Relaxed structures: AsI3

Biaxial strain was applied to a sheet of AsI3 in its plane. Positive strain is tensile. Only the atoms relaxed in the strained cells.

A sheet of AsI3, relaxed in PBEsol (VASP):
8
Lattice="3.5402 6.1319 0 -7.0805 0 0 0 0 16.3406" pbc="T T F"
I -2.465 0 6.509
I 1.233 2.135 6.509
I -2.308 3.997 6.509
As -3.54 2.044 8.17
As 0 4.088 8.17
I -4.615 0 9.831
I -1.233 2.135 9.831
I 2.308 3.997 9.831

A sheet of AsI3, relaxed in r2SCAN (GPAW):
8
Lattice="3.6106 6.2537 0 -7.2212 0 0 0 0 16.3406" pbc="T T F"
I -2.539 0 6.498
I 1.27 2.199 6.498
I -2.341 4.054 6.498
As -3.611 2.085 8.17
As 0 4.169 8.17
I -4.682 0 9.843
I -1.27 2.199 9.843
I 2.341 4.054 9.843

A sheet of AsI3, +0.5% biaxial strain in its plane, relaxed in PBEsol (VASP):
8
Lattice="3.5558 6.1588 0 -7.1115 0 0 0 0 16.3406" pbc="T T F"
I -2.486 0 6.513
I 1.243 2.153 6.513
I -2.313 4.006 6.513
As -3.556 2.053 8.17
As 0 4.106 8.17
I -4.626 0 9.827
I -1.243 2.153 9.827
I 2.313 4.006 9.827

A sheet of AsI3, +1% biaxial strain in its plane, relaxed in PBEsol (VASP):
8
Lattice="3.5735 6.1894 0 -7.1469 0 0 0 0 16.3406" pbc="T T F"
I -2.51 0 6.518
I 1.255 2.173 6.518
I -2.319 4.016 6.518
As -3.573 2.063 8.17
As 0 4.126 8.17
I -4.637 0 9.823
I -1.255 2.173 9.823
I 2.319 4.016 9.823

A sheet of AsI3, +2% biaxial strain in its plane, relaxed in PBEsol (VASP):
8
Lattice="3.6088 6.2507 0 -7.2177 0 0 0 0 16.3406" pbc="T T F"
I -2.558 0 6.526
I 1.279 2.215 6.526
I -2.33 4.036 6.526
As -3.609 2.084 8.17
As 0 4.167 8.17
I -4.66 0 9.815
I -1.279 2.215 9.815
I 2.33 4.036 9.815

A sheet of AsI3, +2% biaxial strain in its plane, relaxed in r2SCAN (GPAW):
8
Lattice="3.6827 6.3786 0 -7.3654 0 0 0 0 16.3406" pbc="T T F"
I -2.633 0 6.515
I 1.317 2.28 6.515
I -2.366 4.098 6.515
As -3.683 2.126 8.17
As 0 4.252 8.17
I -4.732 0 9.826
I -1.317 2.28 9.826
I 2.366 4.098 9.826
